Relaxed structures: VTaNbC3

In VTaNbC3, a fraction x of the Ta atoms was replaced by Cr. Every composition used one cell of 12 atoms with 2 of these sites, and the atoms and the lattice relaxed.

VTaNbC3 (C2), relaxed in PBEsol:
{"group": "C2", "cell": {"a": 5.338, "b": 9.222, "c": 3.078, "beta": 125.17}, "sites": [["C", "2b", 0, 0.1736, 0.5], ["C", "2b", 0, 0.4948, 0.5], ["C", "2b", 0, 0.8318, 0.5], ["Nb", "2a", 0, 0.9984, 0], ["Ta", "2a", 0, 0.6669, 0], ["V", "2a", 0, 0.3346, 0]]}

VTaNbC3 (C2), relaxed in r2SCAN:
{"group": "C2", "cell": {"a": 5.371, "b": 9.287, "c": 3.098, "beta": 125.19}, "sites": [["C", "2b", 0, 0.1729, 0.5], ["C", "2b", 0, 0.496, 0.5], ["C", "2b", 0, 0.8314, 0.5], ["Nb", "2a", 0, 0.9976, 0], ["Ta", "2a", 0, 0.6676, 0], ["V", "2a", 0, 0.3346, 0]]}

VTaNbC3 (C2), relaxed in HSE06:
{"group": "C2", "cell": {"a": 5.34, "b": 9.229, "c": 3.079, "beta": 125.16}, "sites": [["C", "2b", 0, 0.1732, 0.5], ["C", "2b", 0, 0.495, 0.5], ["C", "2b", 0, 0.8319, 0.5], ["Nb", "2a", 0, 0.9975, 0], ["Ta", "2a", 0, 0.6676, 0], ["V", "2a", 0, 0.3348, 0]]}

VTaNbC3 (C2), relaxed in HSE12s:
{"group": "C2", "cell": {"a": 5.33, "b": 9.209, "c": 3.072, "beta": 125.15}, "sites": [["C", "2b", 0, 0.1734, 0.5], ["C", "2b", 0, 0.4947, 0.5], ["C", "2b", 0, 0.8321, 0.5], ["Nb", "2a", 0, 0.9973, 0], ["Ta", "2a", 0, 0.6679, 0], ["V", "2a", 0, 0.3347, 0]]}

V2TaCrNb2C6 (C2), spin-polarized, not the ground state, relaxed in r2SCAN (doubtful):
{"group": "C2", "cell": {"a": 5.336, "b": 9.206, "c": 5.313, "beta": 109.71}, "sites": [["C", "4c", 0.246, 0.8264, 0.2522], ["C", "4c", 0.2462, 0.0023, 0.7471], ["C", "4c", 0.2484, 0.6706, 0.745], ["Cr", "2b", 0, 0.8345, 0.5], ["Nb", "2a", 0, 0.9972, 0], ["Nb", "2b", 0, 0.5024, 0.5], ["Ta", "2a", 0, 0.332, 0], ["V", "2a", 0, 0.6697, 0], ["V", "2b", 0, 0.1655, 0.5]]}

VCrNbC3 (C2), spin-polarized, relaxed in PBEsol:
{"group": "C2", "cell": {"a": 5.207, "b": 8.891, "c": 2.999, "beta": 125.15}, "sites": [["C", "2b", 0, 0.177, 0.5], ["C", "2b", 0, 0.4993, 0.5], ["C", "2b", 0, 0.8238, 0.5], ["Cr", "2a", 0, 0.3335, 0], ["Nb", "2a", 0, 0.9989, 0], ["V", "2a", 0, 0.6674, 0]]}

VCrNbC3 (C2), spin-polarized, relaxed in r2SCAN (doubtful):
{"group": "C2", "cell": {"a": 5.255, "b": 9.05, "c": 3.043, "beta": 125.36}, "sites": [["C", "2b", 0, 0.175, 0.5], ["C", "2b", 0, 0.4975, 0.5], ["C", "2b", 0, 0.8267, 0.5], ["Cr", "2a", 0, 0.6684, 0], ["Nb", "2a", 0, 0.0027, 0], ["V", "2a", 0, 0.3297, 0]]}

VCrNbC3 (C2), spin-polarized, relaxed in HSE12s (doubtful):
{"group": "C2", "cell": {"a": 5.232, "b": 9.028, "c": 3.024, "beta": 125.28}, "sites": [["C", "2b", 0, 0.1754, 0.5], ["C", "2b", 0, 0.4943, 0.5], ["C", "2b", 0, 0.8294, 0.5], ["Cr", "2a", 0, 0.6673, 0], ["Nb", "2a", 0, 0.0029, 0], ["V", "2a", 0, 0.3307, 0]]}
